Relaxed structures from a DFT study of Rh on Ge's site in Ge (Fd-3m)

They can include metastable forms, forms that only their symmetry keeps from distorting, and reference structures, such as a clean host or a free molecule. Many lattices were held, and may come from another functional.

A supercell with the defect (63 Ge and 1 Rh atoms, charge -1), relaxed in r2SCAN:
64
Lattice="0 0 11.3609 0 -11.3609 0 11.3609 0 0" pbc="T T T"
Ge 6.39 -10.651 0.715
Rh 0.71 -10.649 0.714
Ge 3.533 -7.827 0.703
Ge 9.248 -7.827 0.726
Ge 0.71 -4.97 0.715
Ge 6.39 -4.97 0.713
Ge 3.533 -2.114 0.726
Ge 9.248 -2.113 0.702
Ge 10.714 -9.293 2.071
Ge 4.96 -9.231 2.134
Ge 2.129 -6.4 2.135
Ge 7.811 -6.392 2.132
Ge 4.969 -3.549 2.132
Ge 10.651 -3.541 2.133
Ge 7.82 -0.71 2.134
Ge 2.066 -0.646 2.071
Ge 3.533 -10.662 3.538
Ge 9.247 -10.639 3.538
Ge 0.697 -7.826 3.539
Ge 0.722 -2.114 3.537
Ge 6.391 -7.812 3.552
Ge 3.548 -4.97 3.553
Ge 9.231 -4.971 3.552
Ge 6.389 -2.129 3.552
Ge 2.129 -9.23 4.965
Ge 7.812 -9.232 4.972
Ge 4.969 -6.392 4.973
Ge 10.651 -6.391 4.973
Ge 2.129 -3.549 4.972
Ge 7.812 -3.549 4.973
Ge 4.969 -0.708 4.973
Ge 10.651 -0.71 4.965
Ge 0.71 -10.651 6.395
Ge 6.39 -10.651 6.394
Ge 3.549 -7.812 6.396
Ge 9.232 -7.812 6.394
Ge 0.71 -4.97 6.394
Ge 6.39 -4.97 6.395
Ge 3.548 -2.129 6.393
Ge 9.233 -2.128 6.395
Ge 4.969 -9.233 7.816
Ge 10.651 -9.231 7.824
Ge 2.128 -6.392 7.816
Ge 7.812 -6.392 7.817
Ge 4.969 -3.549 7.817
Ge 10.652 -3.548 7.817
Ge 2.13 -0.71 7.824
Ge 7.812 -0.709 7.816
Ge 6.389 -7.813 9.238
Ge 3.548 -4.971 9.237
Ge 9.233 -4.97 9.237
Ge 6.391 -2.128 9.237
Ge 9.248 -10.662 9.251
Ge 3.533 -10.639 9.251
Ge 0.722 -7.827 9.25
Ge 0.698 -2.113 9.252
Ge 2.067 -9.293 10.717
Ge 7.821 -9.232 10.656
Ge 4.968 -6.392 10.657
Ge 10.652 -6.4 10.655
Ge 2.129 -3.541 10.656
Ge 7.812 -3.549 10.656
Ge 4.96 -0.71 10.656
Ge 10.715 -0.645 10.719

A supercell with the defect (215 Ge and 1 Rh atoms, charge -1), relaxed in r2SCAN:
216
Lattice="0 0 17.0413 0 -17.0413 0 17.0413 0 0" pbc="T T T"
Rh 0.516 -16.303 0.738
Ge 6.372 -16.337 0.704
Ge 12.094 -16.33 0.711
Ge 3.483 -13.552 0.709
Ge 9.235 -13.498 0.71
Ge 0.711 -10.66 0.716
Ge 6.375 -10.671 0.712
Ge 12.063 -10.643 0.72
Ge 3.554 -7.813 0.708
Ge 9.225 -7.806 0.714
Ge 14.913 -7.813 0.709
Ge 0.716 -4.965 0.7
Ge 6.386 -4.964 0.707
Ge 12.088 -4.957 0.707
Ge 3.517 -2.11 0.711
Ge 9.235 -2.126 0.707
Ge 14.983 -2.089 0.68
Ge 14.931 -13.488 0.768
Ge 2.006 -0.607 1.959
Ge 4.954 -14.909 2.132
Ge 10.662 -14.911 2.131
Ge 2.122 -12.079 2.148
Ge 7.81 -12.075 2.131
Ge 13.483 -12.057 2.138
Ge 4.971 -9.23 2.132
Ge 10.642 -9.221 2.132
Ge 16.33 -9.233 2.133
Ge 2.129 -6.388 2.125
Ge 7.809 -6.379 2.126
Ge 13.492 -6.388 2.129
Ge 4.956 -3.539 2.115
Ge 10.665 -3.536 2.128
Ge 16.331 -3.546 2.125
Ge 7.805 -0.705 2.124
Ge 13.544 -0.686 2.123
Ge 16.412 -14.837 2.204
Ge 3.484 -16.332 3.489
Ge 9.235 -16.331 3.543
Ge 6.387 -13.494 3.547
Ge 3.551 -10.65 3.549
Ge 0.713 -7.81 3.547
Ge 6.394 -7.804 3.546
Ge 3.55 -4.962 3.54
Ge 9.235 -4.959 3.542
Ge 14.914 -4.968 3.545
Ge 0.703 -2.081 3.498
Ge 6.378 -2.125 3.538
Ge 12.102 -2.111 3.534
Ge 14.931 -16.274 3.553
Ge 12.073 -13.484 3.557
Ge 0.686 -13.407 3.635
Ge 9.228 -10.649 3.55
Ge 14.905 -10.642 3.561
Ge 12.066 -7.804 3.55
Ge 2.126 -3.519 4.938
Ge 4.934 -0.698 4.935
Ge 2.123 -14.894 4.963
Ge 7.81 -14.911 4.966
Ge 13.483 -14.904 4.985
Ge 4.969 -12.071 4.971
Ge 10.646 -12.068 4.973
Ge 16.32 -12.01 5.032
Ge 2.129 -9.228 4.974
Ge 7.808 -9.227 4.97
Ge 13.486 -9.219 4.974
Ge 4.969 -6.383 4.965
Ge 10.647 -6.381 4.968
Ge 16.331 -6.387 4.967
Ge 7.806 -3.54 4.96
Ge 13.497 -3.542 4.965
Ge 10.664 -0.703 4.962
Ge 16.324 -0.693 4.956
Ge 0.711 -16.326 6.381
Ge 6.375 -16.329 6.37
Ge 12.063 -16.321 6.398
Ge 3.551 -13.492 6.391
Ge 9.228 -13.491 6.392
Ge 14.905 -13.48 6.4
Ge 6.389 -10.65 6.391
Ge 0.71 -10.615 6.427
Ge 12.071 -10.65 6.392
Ge 3.553 -7.806 6.385
Ge 9.232 -7.808 6.388
Ge 14.912 -7.805 6.393
Ge 0.709 -4.954 6.371
Ge 6.394 -4.966 6.382
Ge 12.072 -4.962 6.384
Ge 3.547 -2.123 6.377
Ge 9.235 -2.123 6.375
Ge 14.915 -2.12 6.383
Ge 4.972 -14.909 7.811
Ge 10.642 -14.91 7.82
Ge 16.33 -14.908 7.809
Ge 2.129 -12.067 7.814
Ge 7.808 -12.071 7.815
Ge 13.485 -12.068 7.823
Ge 4.967 -9.229 7.812
Ge 10.65 -9.229 7.812
Ge 16.329 -9.211 7.83
Ge 2.131 -6.382 7.802
Ge 7.809 -6.388 7.809
Ge 13.489 -6.383 7.808
Ge 4.971 -3.545 7.799
Ge 10.647 -3.544 7.804
Ge 16.332 -3.543 7.804
Ge 2.128 -0.704 7.805
Ge 7.808 -0.706 7.797
Ge 13.488 -0.704 7.807
Ge 3.553 -16.333 9.228
Ge 9.225 -16.328 9.235
Ge 14.913 -16.332 9.229
Ge 0.713 -13.494 9.231
Ge 6.394 -13.495 9.238
Ge 12.066 -13.491 9.238
Ge 3.553 -10.656 9.235
Ge 9.232 -10.653 9.233
Ge 14.912 -10.649 9.237
Ge 0.712 -7.808 9.233
Ge 6.391 -7.812 9.229
Ge 12.074 -7.811 9.231
Ge 3.555 -4.97 9.22
Ge 9.233 -4.969 9.226
Ge 14.914 -4.969 9.226
Ge 0.714 -2.13 9.225
Ge 6.397 -2.129 9.218
Ge 12.069 -2.127 9.224
Ge 4.97 -6.392 10.65
Ge 16.331 -6.403 10.639
Ge 2.134 -3.555 10.642
Ge 7.813 -3.549 10.648
Ge 13.486 -3.549 10.643
Ge 4.98 -0.712 10.643
Ge 16.334 -0.711 10.65
Ge 2.129 -14.916 10.654
Ge 7.81 -14.916 10.662
Ge 13.491 -14.912 10.653
Ge 4.969 -12.076 10.659
Ge 10.647 -12.073 10.661
Ge 16.331 -12.074 10.655
Ge 2.131 -9.24 10.659
Ge 7.809 -9.233 10.653
Ge 13.489 -9.233 10.658
Ge 10.65 -6.391 10.65
Ge 10.654 -0.71 10.656
Ge 0.718 -5.002 12.04
Ge 0.716 -16.342 12.076
Ge 6.386 -16.334 12.077
Ge 12.088 -16.334 12.084
Ge 3.549 -13.501 12.079
Ge 9.235 -13.499 12.083
Ge 14.914 -13.497 12.073
Ge 0.709 -10.67 12.087
Ge 6.394 -10.659 12.075
Ge 12.072 -10.657 12.079
Ge 3.555 -7.821 12.071
Ge 9.233 -7.815 12.072
Ge 14.914 -7.815 12.072
Ge 6.395 -4.974 12.067
Ge 12.073 -4.972 12.069
Ge 3.563 -2.137 12.054
Ge 9.234 -2.13 12.071
Ge 14.914 -2.139 12.063
Ge 16.326 -3.606 13.435
Ge 4.957 -14.925 13.502
Ge 10.665 -14.913 13.506
Ge 16.331 -14.916 13.495
Ge 2.125 -12.103 13.523
Ge 7.806 -12.081 13.501
Ge 13.497 -12.076 13.499
Ge 4.971 -9.242 13.496
Ge 10.647 -9.238 13.497
Ge 16.332 -9.237 13.498
Ge 2.134 -6.399 13.486
Ge 7.813 -6.393 13.492
Ge 13.486 -6.398 13.492
Ge 4.975 -3.553 13.488
Ge 10.655 -3.549 13.492
Ge 2.146 -0.73 13.48
Ge 7.811 -0.711 13.493
Ge 13.519 -0.712 13.512
Ge 0.728 -2.221 14.821
Ge 3.517 -16.33 14.93
Ge 9.235 -16.334 14.915
Ge 6.378 -13.503 14.916
Ge 12.102 -13.507 14.931
Ge 3.547 -10.664 14.918
Ge 9.235 -10.665 14.918
Ge 14.915 -10.659 14.921
Ge 0.714 -7.816 14.912
Ge 6.397 -7.823 14.912
Ge 12.069 -7.817 14.914
Ge 3.563 -4.987 14.904
Ge 9.234 -4.97 14.911
Ge 14.914 -4.978 14.902
Ge 6.392 -2.13 14.911
Ge 12.081 -2.129 14.912
Ge 14.983 -16.361 14.953
Ge 0.703 -13.544 14.96
Ge 7.805 -14.917 16.337
Ge 4.933 -12.106 16.343
Ge 10.663 -12.079 16.339
Ge 16.324 -12.085 16.349
Ge 2.128 -9.236 16.338
Ge 7.808 -9.244 16.335
Ge 13.488 -9.234 16.337
Ge 4.98 -6.398 16.329
Ge 10.654 -6.386 16.331
Ge 16.334 -6.391 16.331
Ge 2.146 -3.561 16.311
Ge 7.811 -3.548 16.331
Ge 13.519 -3.53 16.329
Ge 16.546 -0.752 16.289
Ge 4.953 -0.72 16.321
Ge 10.662 -0.705 16.337
Ge 2.007 -15.083 16.434
Ge 13.544 -14.918 16.356

A supercell with the defect (63 Ge and 1 Rh atoms, charge -1), relaxed in HSE06 with r2SCAN's correction to the forces for the k-mesh:
64
Lattice="0 0 11.3504 0 -11.3504 0 11.3504 0 0" pbc="T T T"
Rh 0.71 -10.642 0.709
Ge 6.385 -10.642 0.709
Ge 3.531 -7.821 0.698
Ge 9.24 -7.821 0.719
Ge 0.71 -4.967 0.709
Ge 6.385 -4.967 0.709
Ge 3.531 -2.113 0.719
Ge 9.24 -2.113 0.698
Ge 10.702 -9.283 2.067
Ge 4.956 -9.222 2.129
Ge 2.127 -6.393 2.129
Ge 7.805 -6.386 2.127
Ge 4.963 -3.544 2.127
Ge 10.641 -3.537 2.129
Ge 7.812 -0.708 2.129
Ge 2.065 -0.647 2.067
Ge 3.531 -10.652 3.53
Ge 9.24 -10.631 3.53
Ge 0.7 -7.821 3.53
Ge 6.386 -7.806 3.544
Ge 3.546 -4.966 3.544
Ge 9.225 -4.967 3.544
Ge 0.721 -2.113 3.53
Ge 6.385 -2.127 3.544
Ge 2.127 -9.222 4.958
Ge 7.805 -9.223 4.965
Ge 4.964 -6.385 4.965
Ge 10.642 -6.386 4.965
Ge 2.126 -3.544 4.965
Ge 7.804 -3.545 4.965
Ge 4.963 -0.707 4.965
Ge 10.641 -0.708 4.958
Ge 0.71 -10.642 6.384
Ge 6.385 -10.642 6.384
Ge 3.546 -7.806 6.385
Ge 9.225 -7.806 6.383
Ge 0.71 -4.967 6.384
Ge 6.385 -4.967 6.384
Ge 3.546 -2.127 6.383
Ge 9.225 -2.127 6.385
Ge 4.963 -9.223 7.806
Ge 10.641 -9.222 7.813
Ge 2.126 -6.386 7.806
Ge 7.804 -6.385 7.806
Ge 4.964 -3.545 7.806
Ge 10.642 -3.544 7.806
Ge 2.127 -0.708 7.813
Ge 7.805 -0.707 7.806
Ge 9.24 -10.652 9.238
Ge 3.531 -10.631 9.238
Ge 0.721 -7.821 9.238
Ge 6.385 -7.806 9.223
Ge 3.546 -4.967 9.223
Ge 9.225 -4.966 9.223
Ge 0.7 -2.113 9.238
Ge 6.386 -2.127 9.223
Ge 7.812 -9.222 10.642
Ge 4.963 -6.386 10.644
Ge 10.641 -6.393 10.642
Ge 2.127 -3.537 10.642
Ge 7.805 -3.544 10.644
Ge 4.956 -0.708 10.642
Ge 2.065 -9.283 10.704
Ge 10.702 -0.647 10.704

A supercell with the defect (63 Ge and 1 Rh atoms, charge -1), relaxed in PBEsol with r2SCAN's correction to the forces for the k-mesh:
64
Lattice="0 0 11.4023 0 -11.4023 0 11.4023 0 0" pbc="T T T"
Rh 0.756 -10.731 0.671
Ge 6.414 -10.69 0.713
Ge 9.303 -7.878 0.718
Ge 3.558 -7.84 0.701
Ge 0.713 -4.988 0.713
Ge 6.419 -4.993 0.72
Ge 3.533 -2.107 0.739
Ge 9.265 -2.131 0.702
Ge 10.811 -9.388 2.015
Ge 4.977 -9.263 2.139
Ge 2.139 -6.42 2.141
Ge 7.855 -6.429 2.129
Ge 4.983 -3.559 2.137
Ge 10.689 -3.551 2.139
Ge 7.843 -0.714 2.142
Ge 2.064 -0.639 2.112
Ge 9.302 -10.684 3.525
Ge 0.706 -7.879 3.523
Ge 3.558 -10.702 3.562
Ge 6.423 -7.843 3.558
Ge 3.566 -4.988 3.565
Ge 9.269 -4.997 3.558
Ge 0.724 -2.132 3.564
Ge 6.412 -2.143 3.566
Ge 2.139 -9.261 4.983
Ge 7.854 -9.271 4.973
Ge 4.993 -6.417 4.986
Ge 10.697 -6.43 4.972
Ge 2.141 -3.567 4.999
Ge 7.842 -3.567 4.987
Ge 4.992 -0.716 5
Ge 10.686 -0.713 4.985
Ge 0.714 -10.69 6.415
Ge 6.419 -10.681 6.408
Ge 3.567 -7.837 6.416
Ge 9.269 -7.843 6.405
Ge 0.703 -4.993 6.408
Ge 6.413 -4.988 6.416
Ge 3.556 -2.131 6.425
Ge 9.263 -2.141 6.417
Ge 4.983 -9.266 7.844
Ge 2.14 -6.402 7.835
Ge 7.842 -6.416 7.837
Ge 4.984 -3.559 7.844
Ge 10.692 -3.557 7.846
Ge 7.828 -0.715 7.836
Ge 10.689 -9.263 7.85
Ge 2.129 -0.703 7.864
Ge 3.532 -10.664 9.296
Ge 9.265 -10.7 9.269
Ge 0.724 -7.839 9.269
Ge 6.411 -7.837 9.261
Ge 3.555 -4.977 9.271
Ge 9.263 -4.986 9.262
Ge 0.687 -2.104 9.298
Ge 6.403 -2.131 9.271
Ge 7.844 -9.261 10.689
Ge 4.991 -6.402 10.687
Ge 10.687 -6.418 10.689
Ge 7.828 -3.565 10.687
Ge 2.129 -3.538 10.699
Ge 4.964 -0.703 10.699
Ge 2.064 -9.29 10.763
Ge 10.714 -0.635 10.765

A supercell with the defect (63 Ge and 1 Rh atoms, charge -1), relaxed in PBEsol with r2SCAN's correction to the forces for the k-mesh:
64
Lattice="0 0 11.4023 0 -11.4023 0 11.4023 0 0" pbc="T T T"
Rh 0.714 -10.691 0.712
Ge 6.415 -10.691 0.712
Ge 3.545 -7.859 0.698
Ge 9.284 -7.859 0.726
Ge 0.714 -4.989 0.712
Ge 6.415 -4.989 0.712
Ge 3.545 -2.12 0.726
Ge 9.284 -2.12 0.698
Ge 4.976 -9.264 2.138
Ge 10.763 -9.337 2.065
Ge 2.136 -6.424 2.138
Ge 7.84 -6.415 2.138
Ge 4.986 -3.561 2.138
Ge 10.69 -3.551 2.138
Ge 7.85 -0.711 2.138
Ge 2.063 -0.638 2.065
Ge 3.545 -10.705 3.543
Ge 9.284 -10.677 3.543
Ge 0.7 -7.859 3.543
Ge 0.728 -2.12 3.543
Ge 6.415 -7.842 3.56
Ge 3.562 -4.989 3.56
Ge 9.267 -4.99 3.56
Ge 6.414 -2.137 3.56
Ge 2.136 -9.264 4.978
Ge 7.84 -9.264 4.988
Ge 4.986 -6.414 4.988
Ge 10.69 -6.415 4.988
Ge 2.136 -3.561 4.988
Ge 7.84 -3.561 4.988
Ge 4.986 -0.711 4.988
Ge 10.69 -0.711 4.978
Ge 0.714 -10.691 6.413
Ge 6.415 -10.691 6.413
Ge 3.562 -7.842 6.413
Ge 9.267 -7.842 6.413
Ge 0.714 -4.989 6.413
Ge 6.415 -4.989 6.413
Ge 3.562 -2.137 6.413
Ge 9.267 -2.137 6.413
Ge 4.986 -9.264 7.842
Ge 2.136 -6.415 7.842
Ge 7.84 -6.414 7.842
Ge 4.986 -3.561 7.842
Ge 10.69 -3.561 7.842
Ge 7.84 -0.711 7.842
Ge 10.69 -9.264 7.851
Ge 2.136 -0.711 7.851
Ge 3.545 -10.677 9.282
Ge 9.284 -10.705 9.282
Ge 0.728 -7.859 9.282
Ge 6.414 -7.842 9.265
Ge 3.562 -4.99 9.265
Ge 9.267 -4.989 9.265
Ge 0.7 -2.12 9.282
Ge 6.415 -2.137 9.265
Ge 7.85 -9.264 10.691
Ge 4.986 -6.415 10.691
Ge 10.69 -6.424 10.691
Ge 2.136 -3.551 10.691
Ge 7.84 -3.561 10.691
Ge 4.976 -0.711 10.691
Ge 2.063 -9.337 10.764
Ge 10.763 -0.638 10.764
